Monoclinic Cu2AgAuGa4O8 from first principles

Cu2AgAuGa4O8 was modelled from AgInO2 (R-3m) by replacing 75% of the Ag by Au in an ordered pattern, then replacing In by Ga, then replacing 66.7% of the Au by Cu in an ordered pattern.

Method
We optimised the atoms and lattice with plane-wave HSE06 in our DFT code, keeping the symmetry. For comparison we relaxed it with r2SCAN (our DFT code) and the hybrid PBE0+SOC (our DFT code).

Computing times, on virtual CPUs of a shared AMD EPYC server
Method | k-points | One run
HSE06 (our DFT code) | 5×5×5 | 68 s on 6 CPUs
r2SCAN (our DFT code) | 5×5×5 | 1.7 min on 1 CPU
r2SCAN (our DFT code, second run) | 5×5×5 | 48 s on 1 CPU
OFR2 (VASP) | 5×5×5 | not given
PBE0+SOC (our DFT code) | 3×3×3 | 3.9 min on 4 CPUs
One run is the wall time to compute the 16-atom cell from scratch, at fixed geometry with those k-points, plus any analysis of its bands, orbitals and charges, which differs between methods. Semilocal runs correct the energies, forces and stresses of PBE0+SOC (our DFT code) for a coarse k-mesh, and a single run's time leaves them out.

PBE0 is a global hybrid on PBE. PBE0 typically makes a semiconductor's gap 0.5 eV too wide.

Structure
{"space_group": "C2/m (No. 12)", "abc_angstrom": [10.343, 5.985, 6.879], "angles": [90, 120.15, 90], "sites": [["O", "4i", 0.1103, 0, 0.336], ["O", "4i", 0.6153, 0, 0.3474], ["O", "8j", 0.3582, 0.2523, 0.3223], ["Cu", "4e", 0.25, 0.25, 0], ["Au", "2a", 0, 0, 0], ["Ag", "2b", 0, 0.5, 0], ["Ga", "4f", 0.25, 0.25, 0.5], ["Ga", "2c", 0, 0, 0.5], ["Ga", "2d", 0, 0.5, 0.5]]}

Ga has 6 O at 1.95 to 2.03 Å.

Properties
Property | Method and value
Band gap (eV) | HSE06 gives 2.06, r2SCAN gives 0.99, PBE0+SOC gives 2.75
Formation energy (eV/atom) | HSE06 gives −1.330, r2SCAN gives −1.440
Volume per atom (Å³) | HSE06 gives 11.51, r2SCAN gives 11.43, PBE0+SOC gives 11.49
Harmonic-mean electron mass (m_e) | r2SCAN gives 0.550
Harmonic-mean hole mass (m_e) | r2SCAN gives 0.89

In HSE06 the gap is direct in this ordered cell.

Stability
At 0 K, PBEsol in our DFT code finds no imaginary vibration at the zone centre.